Relaxed structures: ZnV2O6

In ZnV2O6, every V atom was replaced by Sb or Bi. Each began in the structure of ZnV2O6, and the atoms and the lattice relaxed within its symmetry.

ZnV2O6 (C2/m), unstable to distortion according to a learned potential, relaxed in r2SCAN (VASP):
{"group": "C2/m", "cell": {"a": 9.26, "b": 3.495, "c": 6.574, "beta": 112.0}, "sites": [["O", "4i", 0.0306, 0, 0.7194], ["O", "4i", 0.1563, 0.5, 0.1104], ["O", "4i", 0.1919, 0.5, 0.5647], ["V", "4i", 0.1898, 0, 0.6529], ["Zn", "2a", 0, 0, 0]]}

ZnV2O6 (C2/m), unstable to distortion according to a learned potential, relaxed in LDA (SIESTA):
{"group": "C2/m", "cell": {"a": 9.116, "b": 3.476, "c": 6.42, "beta": 113.6}, "sites": [["O", "4i", 0.0207, 0, 0.7099], ["O", "4i", 0.1577, 0.5, 0.1051], ["O", "4i", 0.1903, 0.5, 0.5622], ["V", "4i", 0.184, 0, 0.6459], ["Zn", "2a", 0, 0, 0]]}

ZnSb2O6 (C2/m), unstable to distortion according to a learned potential, relaxed in PBEsol (VASP):
{"group": "C2/m", "cell": {"a": 9.948, "b": 3.844, "c": 6.505, "beta": 117.55}, "sites": [["O", "4i", 0.0022, 0, 0.6937], ["O", "4i", 0.1454, 0.5, 0.0755], ["O", "4i", 0.2007, 0.5, 0.5661], ["Sb", "4i", 0.1794, 0, 0.6343], ["Zn", "2a", 0, 0, 0]]}

ZnSb2O6 (C2/m), unstable to distortion according to a learned potential, relaxed in LDA (SIESTA):
{"group": "C2/m", "cell": {"a": 9.922, "b": 3.834, "c": 6.376, "beta": 117.12}, "sites": [["O", "4i", 0.0019, 0, 0.3056], ["O", "4i", 0.1426, 0.5, 0.0565], ["O", "4i", 0.2013, 0.5, 0.5679], ["Sb", "4i", 0.1817, 0, 0.6481], ["Zn", "2a", 0, 0, 0]]}

ZnBi2O6 (C2/m), unstable to distortion according to a learned potential, relaxed in PBEsol (VASP):
{"group": "C2/m", "cell": {"a": 10.461, "b": 3.994, "c": 6.414, "beta": 116.19}, "sites": [["Bi", "4i", 0.182, 0, 0.6585], ["O", "4i", 0.006, 0, 0.3022], ["O", "4i", 0.1383, 0.5, 0.0418], ["O", "4i", 0.2055, 0.5, 0.5748], ["Zn", "2a", 0, 0, 0]]}

ZnSb2O6 (C2/m), held on the lattice of ZnV2O6, relaxed in r2SCAN (VASP):
{"group": "C2/m", "cell": {"a": 9.261, "b": 3.496, "c": 6.572, "beta": 112.03}, "sites": [["O", "4i", 0.0123, 0, 0.3095], ["O", "4i", 0.1514, 0.5, 0.0697], ["O", "4i", 0.188, 0.5, 0.5534], ["Sb", "4i", 0.1808, 0, 0.6598], ["Zn", "2a", 0, 0, 0]]}

ZnSb2O6 (C2/m), held on the lattice of ZnV2O6, relaxed in PBEsol (VASP):
{"group": "C2/m", "cell": {"a": 9.248, "b": 3.491, "c": 6.546, "beta": 112.43}, "sites": [["O", "4i", 0.0146, 0, 0.3094], ["O", "4i", 0.1493, 0.5, 0.0597], ["O", "4i", 0.187, 0.5, 0.5517], ["Sb", "4i", 0.1815, 0, 0.6645], ["Zn", "2a", 0, 0, 0]]}

ZnSb2O6 (C2/m), held on the lattice of ZnV2O6, relaxed in LDA (SIESTA):
{"group": "C2/m", "cell": {"a": 9.117, "b": 3.475, "c": 6.42, "beta": 113.6}, "sites": [["O", "4i", 0.0203, 0, 0.3095], ["O", "4i", 0.1446, 0.5, 0.0312], ["O", "4i", 0.1843, 0.5, 0.5543], ["Sb", "4i", 0.1837, 0, 0.6797], ["Zn", "2a", 0, 0, 0]]}
